Relaxed structures: Li2ClBr

One point defect at a time was put into Li2ClBr: Cl-on-Br antisite; Li interstitial; H interstitial. The perfect cell has 32 atoms. Its lattice was held, and the atoms relaxed.

A neutral Cl-on-Br antisite in Li2ClBr (P4/mmm), 32-atom cell, relaxed in PBE (GPAW):
{"group": "I4/mmm", "cell": {"a": 10.694, "c": 10.655}, "sites": [["Br", "2a", 0, 0, 0], ["Br", "4c", 0, 0.5, 0], ["Br", "8h", 0.2492, 0.2492, 0.5], ["Cl", "2b", 0, 0, 0.5], ["Cl", "16n", 0, 0.2484, 0.2517], ["Li", "4d", 0, 0.5, 0.25], ["Li", "4e", 0, 0, 0.2566], ["Li", "8f", 0.25, 0.25, 0.25], ["Li", "8i", 0, 0.2499, 0], ["Li", "8j", 0, 0.2428, 0.5]]}

A neutral Li interstitial in Li2ClBr (P4/mmm), 32-atom cell, spin-polarized, relaxed in PBE (GPAW):
{"group": "Fmm2", "cell": {"a": 15.123, "b": 15.123, "c": 10.655}, "sites": [["Br", "8d", 0.1239, 0, 0.6459], ["Br", "8d", 0.1315, 0, 0.1363], ["Br", "16e", 0.1269, 0.2426, 0.118], ["Cl", "8c", 0, 0.1161, 0.3914], ["Cl", "8c", 0, 0.1583, 0.8487], ["Cl", "16e", 0.2405, 0.1248, 0.3811], ["Li", "4a", 0, 0, 0.8041], ["Li", "8c", 0, 0.1011, 0.056], ["Li", "8c", 0, 0.1429, 0.6156], ["Li", "8d", 0.1174, 0, 0.3822], ["Li", "8d", 0.1688, 0, 0.8988], ["Li", "16e", 0.1176, 0.2321, 0.3683], ["Li", "16e", 0.2457, 0.1293, 0.6316]]}

A neutral H interstitial in Li2ClBr (P4/mmm), 32-atom cell, spin-polarized, relaxed in PBE (GPAW):
{"group": "Fmm2", "cell": {"a": 15.123, "b": 15.123, "c": 10.655}, "sites": [["Br", "8d", 0.1234, 0, 0.6275], ["Br", "8d", 0.1245, 0, 0.1108], ["Br", "16e", 0.1267, 0.2488, 0.621], ["Cl", "8c", 0, 0.1175, 0.3643], ["Cl", "8c", 0, 0.1511, 0.8749], ["Cl", "16e", 0.2431, 0.1223, 0.3698], ["H", "4a", 0, 0, 0.8579], ["Li", "8c", 0, 0.1265, 0.6462], ["Li", "8c", 0, 0.1268, 0.1125], ["Li", "8d", 0.1213, 0, 0.3693], ["Li", "8d", 0.1488, 0, 0.87], ["Li", "16e", 0.1182, 0.2352, 0.3714], ["Li", "16e", 0.2495, 0.1251, 0.1231]]}
